Relaxed structures: KGdO2

In KGdO2, every Gd atom was replaced by Cr, Y or La. Each began in the structure of KGdO2, and the atoms and the lattice relaxed within its symmetry.

KCrO2 (R-3m), spin-polarized, not the ground state, relaxed in PBEsol (VASP):
{"group": "R-3m", "cell": {"a": 3.055, "c": 17.592}, "sites": [["Cr", "3b", 0, 0, 0.5], ["K", "3a", 0, 0, 0], ["O", "6c", 0, 0, 0.223]]}

KCrO2 (R-3m), spin-polarized, not the ground state, relaxed in r2SCAN (VASP):
{"group": "R-3m", "cell": {"a": 3.061, "c": 17.834}, "sites": [["Cr", "3b", 0, 0, 0.5], ["K", "3a", 0, 0, 0], ["O", "6c", 0, 0, 0.2234]]}

KLaO2 (R-3m), held on the lattice of KGdO2, relaxed in PBEsol (VASP):
{"group": "R-3m", "cell": {"a": 3.497, "c": 18.498}, "sites": [["K", "3a", 0, 0, 0], ["La", "3b", 0, 0, 0.5], ["O", "6c", 0, 0, 0.2347]]}

KLaO2 (R-3m), held on the lattice of KGdO2, relaxed in r2SCAN (VASP):
{"group": "R-3m", "cell": {"a": 3.518, "c": 18.629}, "sites": [["K", "3a", 0, 0, 0], ["La", "3b", 0, 0, 0.5], ["O", "6c", 0, 0, 0.2348]]}
